Computed properties of Li2AcAlSe3S (Cm)

Li2AcAlSe3S was derived from Li2AcBS4 (I-42m) by replacing 75% of the S by Se in an ordered pattern, then replacing B by Al.

How was it computed?
r2SCAN: meta-GGA DFT (our DFT code), gave the structure
HSE06: hybrid DFT (VASP), relaxed for itself
PBEsol: plane-wave DFT (our DFT code), relaxed for itself

Computing times, on virtual CPUs of a shared AMD EPYC server
Method | k-points | One run
r2SCAN (our DFT code) | 5×5×5 | 2.3 min on 1 CPU
PBEsol (our DFT code) | 5×5×5 | 94 s on 1 CPU
r2SCAN+D3(BJ)-ATM+SOC (our DFT code) | 5×5×5 | 2.9 min on 2 CPUs
SCAN+rVV10 (VASP) | 5×5×5 | not given
HSE06 (VASP) | 3×3×3 | not given
SCAN0 (VASP) | 3×3×3 | not given
One run is the wall time to compute the 8-atom cell from scratch, at fixed geometry with those k-points, plus any analysis of its bands, orbitals and charges, which differs between methods. Semilocal runs correct the energies, forces and stresses of HSE06 (VASP) and SCAN0 (VASP) for a coarse k-mesh, and a single run's time leaves them out.

Spin-orbit coupling is left out of the properties listed below, though the crystal holds Ac. The formation energy's elemental references include the S8 molecule. The HSE06 k-mesh is coarse, which can put its gap about 0.05 eV off.

Where are the atoms?
The crystal is monoclinic (Cm). Its primitive cell in extended XYZ format, in Å:
8
Lattice="-3.4016 3.4016 3.9699 3.3877 -3.3877 3.9471 3.4699 3.456 -3.9585" pbc="T T T"
Li -0.038 3.393 1.909
Li 3.465 0.106 1.898
Al 0.048 -0.048 4.007
Se 1.389 1.391 2.659
Se 2.079 2.067 -1.299
Se -1.368 1.368 5.304
S 1.343 -1.343 5.305
Ac 3.361 -3.361 3.956

What is known of its stability?
At 0 K, r2SCAN finds no imaginary vibration at the zone centre.

What does the calculation predict?
Property | r2SCAN | HSE06 | PBEsol
Band gap (eV) | 2.69 | 3.09 | 2.05
Formation energy (eV/atom) | −1.687 | −1.632 | −1.454
Volume per atom (Å³) | 23.27 | 23.01 | 22.45
Mean static permittivity | 12.7 | n/a | 13.4
Bulk modulus (GPa) | n/a | n/a | 52

In r2SCAN the gap is indirect; the valence edge is mainly Se p; the conduction edge is mainly Ac d. SCAN0 typically makes a semiconductor's gap 0.7 eV too wide. The hybrid SCAN0 in the program VASP disagrees on the band gap, giving 4.10 eV.